Relaxed structures: Nb3WV2C6

One point defect at a time was put into Nb3WV2C6: V vacancy (site 1 of 2); Nb vacancy (site 1 of 3); Nb vacancy (site 3 of 3). The perfect cell has 24 atoms. Its lattice was held, and the atoms relaxed.

Nb3WV2C6 (Pm), relaxed in r2SCAN:
{"group": "Pm", "cell": {"a": 5.361, "b": 3.086, "c": 7.509, "beta": 90.17}, "sites": [["C", "1a", 0.166, 0, 0.1683], ["C", "1a", 0.5072, 0, 0.5118], ["C", "1a", 0.832, 0, 0.8211], ["C", "1b", 0.3313, 0.5, 0.8183], ["C", "1b", 0.6685, 0.5, 0.1722], ["C", "1b", 0.9964, 0.5, 0.5093], ["Nb", "1a", 0.4991, 0, 0.9899], ["Nb", "1b", 0.3321, 0.5, 0.3439], ["Nb", "1b", 0.9973, 0.5, 0.9955], ["V", "1a", 0.1517, 0, 0.6703], ["V", "1b", 0.6796, 0.5, 0.6601], ["W", "1a", 0.8386, 0, 0.3395]]}

Nb3WV2C6 (Pm), relaxed in PBEsol:
{"group": "Pm", "cell": {"a": 5.32, "b": 3.069, "c": 7.456, "beta": 90.09}, "sites": [["C", "1a", 0.1654, 0, 0.1681], ["C", "1a", 0.5056, 0, 0.5132], ["C", "1a", 0.8323, 0, 0.8201], ["C", "1b", 0.3325, 0.5, 0.8172], ["C", "1b", 0.6686, 0.5, 0.1718], ["C", "1b", 0.9965, 0.5, 0.5103], ["Nb", "1a", 0.4994, 0, 0.991], ["Nb", "1b", 0.3322, 0.5, 0.3433], ["Nb", "1b", 0.9981, 0.5, 0.9941], ["V", "1a", 0.1551, 0, 0.6685], ["V", "1b", 0.6771, 0.5, 0.6623], ["W", "1a", 0.8371, 0, 0.3402]]}

A neutral V vacancy (site 1 of 2) in Nb3WV2C6 (Pm), 24-atom cell, relaxed in r2SCAN:
23
Lattice="0 -6.1728 0 5.3615 -3.0864 -0.0077 -0.0108 3.0864 7.5086" pbc="T T T"
Nb 5.345 -6.173 0.012
Nb 2.656 -4.642 0.144
Nb 2.656 -1.53 0.144
Nb 0.031 0 0.059
C 3.611 -6.173 1.323
C 0.87 -4.594 1.325
C 0.87 -1.579 1.325
C 3.571 -3.086 1.357
V 4.461 -4.573 2.521
V 1.761 -3.086 2.525
V 4.461 -1.6 2.521
C 2.662 -4.609 3.678
C 0.035 -3.086 3.692
C 2.662 -1.564 3.678
C 0.005 0 3.661
W 0.935 -4.72 4.832
W 0.935 -1.453 4.832
Nb 3.568 -6.173 4.909
Nb 3.549 -3.086 5.022
C 4.481 -4.635 6.227
C 1.758 -3.086 6.231
C 4.481 -1.538 6.227
C 1.775 0 6.224

A neutral V vacancy (site 1 of 2) in Nb3WV2C6 (Pm), 24-atom cell, relaxed in PBEsol:
23
Lattice="0 -6.1379 0 5.3203 -3.069 -0.0041 -0.0058 3.069 7.4563" pbc="T T T"
Nb 5.308 -6.138 0.019
Nb 2.643 -4.616 0.127
Nb 2.643 -1.522 0.127
Nb 0.027 0 0.069
C 3.577 -6.138 1.336
C 0.868 -4.575 1.335
C 0.868 -1.563 1.335
C 3.544 -3.069 1.354
V 4.432 -4.556 2.502
V 1.752 -3.069 2.502
V 4.432 -1.582 2.502
C 2.643 -4.591 3.638
C 2.643 -1.547 3.638
C 0.016 0 3.627
C 0.031 -3.069 3.657
W 0.92 -4.682 4.819
W 0.92 -1.456 4.819
Nb 3.539 -6.138 4.879
Nb 3.53 -3.069 4.97
C 4.451 -4.608 6.188
C 1.747 -3.069 6.185
C 4.451 -1.53 6.188
C 1.764 0 6.186

A neutral Nb vacancy (site 1 of 3) in Nb3WV2C6 (Pm), 24-atom cell, relaxed in r2SCAN:
23
Lattice="0 -6.1728 0 5.3615 -3.0864 -0.0077 -0.0108 3.0864 7.5086" pbc="T T T"
Nb 2.685 -4.62 0.053
Nb 0.015 -3.086 0.093
Nb 2.685 -1.552 0.053
C 3.584 -6.173 1.347
C 3.58 -3.086 1.333
C 0.895 -4.632 1.352
C 0.895 -1.541 1.352
V 4.528 -4.518 2.414
V 4.528 -1.655 2.414
V 1.683 0 2.498
V 1.743 -3.086 2.629
C 2.637 -4.625 3.663
C 0.029 -3.086 3.699
C 2.637 -1.547 3.663
C 0.023 0 3.691
Nb 3.6 -6.173 4.895
Nb 3.577 -3.086 4.873
W 0.849 -1.559 5.039
W 0.849 1.559 5.039
C 4.476 -4.615 6.21
C 1.76 -3.086 6.21
C 4.476 -1.558 6.21
C 1.762 0 6.236

A neutral Nb vacancy (site 1 of 3) in Nb3WV2C6 (Pm), 24-atom cell, relaxed in PBEsol:
23
Lattice="0 -6.1379 0 5.3203 -3.069 -0.0041 -0.0058 3.069 7.4563" pbc="T T T"
Nb 2.663 -4.596 0.053
Nb 0.012 -3.069 0.087
Nb 2.663 -1.541 0.053
C 0.884 -4.614 1.338
C 3.559 -3.069 1.326
C 0.884 -1.524 1.338
C 3.553 -6.138 1.356
V 4.485 -4.506 2.421
V 4.485 -1.632 2.421
V 1.682 0 2.481
V 1.744 -3.069 2.587
C 2.625 -4.599 3.631
C 2.625 -1.539 3.631
C 0.027 -3.069 3.66
C 0.022 0 3.66
Nb 3.569 -6.138 4.874
Nb 3.551 -3.069 4.856
W 0.854 -1.549 4.985
W 0.854 1.549 4.985
C 4.448 -4.598 6.183
C 1.741 -3.069 6.177
C 4.448 -1.54 6.183
C 1.755 0 6.195

A neutral Nb vacancy (site 3 of 3) in Nb3WV2C6 (Pm), 24-atom cell, relaxed in r2SCAN:
23
Lattice="0 -6.1728 0 5.3615 -3.0864 -0.0077 -0.0108 3.0864 7.5086" pbc="T T T"
Nb 5.35 -6.185 0.078
Nb 5.35 -3.075 0.078
Nb 2.678 -1.543 0.084
C 3.569 -6.176 1.345
C 0.893 -4.63 1.339
C 3.569 -3.083 1.345
C 0.895 -1.543 1.354
V 1.817 -6.073 2.436
V 1.817 -3.186 2.436
V 4.35 -4.63 2.5
V 4.417 -1.543 2.624
C 2.674 -4.63 3.669
C 0.009 -3.083 3.673
C 2.662 -1.543 3.684
C 0.009 -0.004 3.673
W 0.919 -4.63 4.828
W 0.965 -1.543 4.926
Nb 3.56 -3.071 5.013
Nb 3.56 -0.015 5.013
C 1.732 -3.102 6.187
C 4.539 -1.543 6.2
C 1.732 0.016 6.187
C 4.483 -4.63 6.259

A neutral Nb vacancy (site 3 of 3) in Nb3WV2C6 (Pm), 24-atom cell, relaxed in PBEsol:
23
Lattice="0 -6.1379 0 5.3203 -3.069 -0.0041 -0.0058 3.069 7.4563" pbc="T T T"
Nb 5.31 -6.148 0.078
Nb 5.31 -3.059 0.078
Nb 2.656 -1.534 0.072
C 3.539 -6.133 1.335
C 0.895 -4.603 1.329
C 3.539 -3.074 1.335
C 0.887 -1.534 1.358
V 1.806 -6.053 2.433
V 1.806 -3.154 2.433
V 4.339 -4.603 2.491
V 4.397 -1.534 2.589
C 2.655 -4.603 3.64
C 0.012 -3.066 3.64
C 2.643 -1.534 3.646
C 0.012 -0.003 3.64
W 0.905 -4.603 4.816
W 0.943 -1.534 4.9
Nb 3.533 -3.056 4.966
Nb 3.533 -0.013 4.966
C 4.454 -4.603 6.215
C 1.727 -3.078 6.16
C 4.494 -1.534 6.168
C 1.727 0.009 6.16
